Trigonal Au5Sb from first principles

The starting structure is that of Au5Sn (R32), with Sn replaced by Sb.

How was it computed?
Structure relaxed by PBE in the program VASP. Relaxed separately: the machine-learned potential PET-OMat-S.

Computing times, on virtual CPUs of a shared server
Method | k-points | One run
PBE (VASP) | 9×9×9 | 2.7 min on 1 CPU
PET-OMat-S | n/a | under 1 s on 1 CPU
One run is the wall time to compute the 6-atom cell from scratch, at fixed geometry with those k-points, plus any analysis of its bands, orbitals and charges, which differs between methods.

The density of states is a broadened average over interpolated bands, and can be 20% or more from the value at the Fermi level itself.

Where are the atoms?
The crystal is trigonal (R32). Its primitive cell in fractional coordinates:
a, b, c = 5.598, 5.598, 5.598 Å; α, β, γ = 56.93°, 56.93°, 56.93°
Sb 0 0 0
Au 0.6721 0.6721 0.6721
Au 0.5 0.1806 0.8194
Au 0.8194 0.5 0.1806
Au 0.1806 0.8194 0.5
Au 0.3279 0.3279 0.3279

What does the calculation predict?
Property | PBE | PET-OMat-S
Formation energy (eV/atom) | 0.030 | 0.015
Volume per atom (Å³) | 19.21 | 19.17
Bulk modulus (GPa) | n/a | 115
Density of states at E_F (states/eV per atom) | 0.27 | n/a
Shear modulus (GPa) | n/a | 18
Highest phonon at Γ (cm⁻¹) | n/a | 126

It has no band gap in PBE. Local-orbital vdW-DF2 in the program SIESTA disagrees on the volume per atom, giving 21.76 Å³.

What is known of its stability?
At 0 K, local-orbital vdW-DF2 in the program SIESTA finds no imaginary vibration at the zone centre. In PBE it is unstable against its elements.